Relaxed structures: SrSe

Shear strain was applied to SrSe between [001] and [110]. The strain is the decrease of the right angle between them, in hundredths of a radian. Only the atoms relaxed in the strained cells.

SrSe (Fm-3m), +2.25% shear strain between [001] and [110], relaxed in PBEsol (Quantum ESPRESSO):
{"group": "C2/m", "cell": {"a": 7.507, "b": 4.381, "c": 4.381, "beta": 124.4}, "sites": [["Se", "2d", 0, 0.5, 0.5], ["Sr", "2a", 0, 0, 0]]}

SrSe (Fm-3m), +2.25% shear strain between [001] and [110], relaxed in LDA (VASP):
{"group": "C2/m", "cell": {"a": 7.435, "b": 4.339, "c": 4.339, "beta": 124.4}, "sites": [["Se", "2d", 0, 0.5, 0.5], ["Sr", "2a", 0, 0, 0]]}

SrSe (Fm-3m), +4.5% shear strain between [001] and [110], relaxed in PBEsol (Quantum ESPRESSO):
{"group": "C2/m", "cell": {"a": 7.427, "b": 4.381, "c": 4.382, "beta": 123.54}, "sites": [["Se", "2d", 0, 0.5, 0.5], ["Sr", "2a", 0, 0, 0]]}

SrSe (Fm-3m), +4.5% shear strain between [001] and [110], relaxed in LDA (VASP):
{"group": "C2/m", "cell": {"a": 7.355, "b": 4.339, "c": 4.34, "beta": 123.54}, "sites": [["Se", "2d", 0, 0.5, 0.5], ["Sr", "2a", 0, 0, 0]]}

SrSe (Fm-3m), +6.75% shear strain between [001] and [110], relaxed in PBEsol (Quantum ESPRESSO):
{"group": "C2/m", "cell": {"a": 7.347, "b": 4.381, "c": 4.383, "beta": 122.67}, "sites": [["Se", "2d", 0, 0.5, 0.5], ["Sr", "2a", 0, 0, 0]]}

SrSe (Fm-3m), +6.75% shear strain between [001] and [110], relaxed in LDA (VASP):
{"group": "C2/m", "cell": {"a": 7.276, "b": 4.339, "c": 4.341, "beta": 122.67}, "sites": [["Se", "2d", 0, 0.5, 0.5], ["Sr", "2a", 0, 0, 0]]}
